Relaxed structures: BaOsF6

Hydrostatic pressure was applied to BaOsF6. The atoms and the lattice relaxed at each pressure.

BaOsF6 (R-3m), spin-polarized, relaxed in PBEsol:
{"group": "R-3m", "cell": {"a": 7.505, "c": 7.174}, "sites": [["Ba", "3a", 0, 0, 0], ["F", "18h", 0.0951, 0.5475, 0.3307], ["Os", "3b", 0, 0, 0.5]]}

BaOsF6 (R-3m), spin-polarized, relaxed in r2SCAN+D3(BJ)-ATM:
{"group": "R-3m", "cell": {"a": 7.524, "c": 7.172}, "sites": [["Ba", "3a", 0, 0, 0], ["F", "18h", 0.0934, 0.5467, 0.3283], ["Os", "3b", 0, 0, 0.5]]}

BaOsF6 (R-3m), at 2.5 GPa, spin-polarized, relaxed in HSE06:
{"group": "R-3m", "cell": {"a": 7.467, "c": 7.186}, "sites": [["Ba", "3a", 0, 0, 0], ["F", "18h", 0.0946, 0.5473, 0.3289], ["Os", "3b", 0, 0, 0.5]]}

BaOsF6 (R-3m), at 2.5 GPa, spin-polarized, relaxed in PBEsol:
{"group": "R-3m", "cell": {"a": 7.402, "c": 7.087}, "sites": [["Ba", "3a", 0, 0, 0], ["F", "18h", 0.0924, 0.5462, 0.3322], ["Os", "3b", 0, 0, 0.5]]}

BaOsF6 (R-3m), at 2.5 GPa, spin-polarized, relaxed in r2SCAN:
{"group": "R-3m", "cell": {"a": 7.45, "c": 7.1}, "sites": [["Ba", "3a", 0, 0, 0], ["F", "18h", 0.0915, 0.5457, 0.3294], ["Os", "3b", 0, 0, 0.5]]}

BaOsF6 (R-3m), at 2.5 GPa, spin-polarized, relaxed in r2SCAN+D3(BJ)-ATM:
{"group": "R-3m", "cell": {"a": 7.434, "c": 7.081}, "sites": [["Ba", "3a", 0, 0, 0], ["F", "18h", 0.0911, 0.5455, 0.3297], ["Os", "3b", 0, 0, 0.5]]}

BaOsF6 (R-3m), at 5 GPa, spin-polarized, relaxed in HSE06:
{"group": "R-3m", "cell": {"a": 7.383, "c": 7.101}, "sites": [["Ba", "3a", 0, 0, 0], ["F", "18h", 0.0925, 0.5463, 0.3304], ["Os", "3b", 0, 0, 0.5]]}

BaOsF6 (R-3m), at 5 GPa, spin-polarized, relaxed in PBEsol:
{"group": "R-3m", "cell": {"a": 7.323, "c": 7.013}, "sites": [["Ba", "3a", 0, 0, 0], ["F", "18h", 0.0905, 0.5452, 0.3334], ["Os", "3b", 0, 0, 0.5]]}

BaOsF6 (R-3m), at 5 GPa, spin-polarized, relaxed in r2SCAN:
{"group": "R-3m", "cell": {"a": 7.377, "c": 7.02}, "sites": [["Ba", "3a", 0, 0, 0], ["F", "18h", 0.0896, 0.5448, 0.3306], ["Os", "3b", 0, 0, 0.5]]}

BaOsF6 (R-3m), at 5 GPa, spin-polarized, relaxed in r2SCAN+D3(BJ)-ATM:
{"group": "R-3m", "cell": {"a": 7.362, "c": 7.003}, "sites": [["Ba", "3a", 0, 0, 0], ["F", "18h", 0.0892, 0.5446, 0.3309], ["Os", "3b", 0, 0, 0.5]]}

BaOsF6 (R-3m), at 10 GPa, spin-polarized, relaxed in HSE06:
{"group": "R-3m", "cell": {"a": 7.257, "c": 6.963}, "sites": [["Ba", "3a", 0, 0, 0], ["F", "18h", 0.0894, 0.5447, 0.3325], ["Os", "3b", 0, 0, 0.5]]}

BaOsF6 (R-3m), at 10 GPa, spin-polarized, relaxed in PBEsol:
{"group": "R-3m", "cell": {"a": 7.204, "c": 6.89}, "sites": [["Ba", "3a", 0, 0, 0], ["F", "18h", 0.0875, 0.5438, 0.3353], ["Os", "3b", 0, 0, 0.5]]}

BaOsF6 (R-3m), at 10 GPa, spin-polarized, relaxed in r2SCAN:
{"group": "R-3m", "cell": {"a": 7.264, "c": 6.889}, "sites": [["Ba", "3a", 0, 0, 0], ["F", "18h", 0.0866, 0.5433, 0.3324], ["Os", "3b", 0, 0, 0.5]]}

BaOsF6 (R-3m), at 10 GPa, spin-polarized, relaxed in r2SCAN+D3(BJ)-ATM:
{"group": "R-3m", "cell": {"a": 7.252, "c": 6.874}, "sites": [["Ba", "3a", 0, 0, 0], ["F", "18h", 0.0863, 0.5432, 0.3326], ["Os", "3b", 0, 0, 0.5]]}
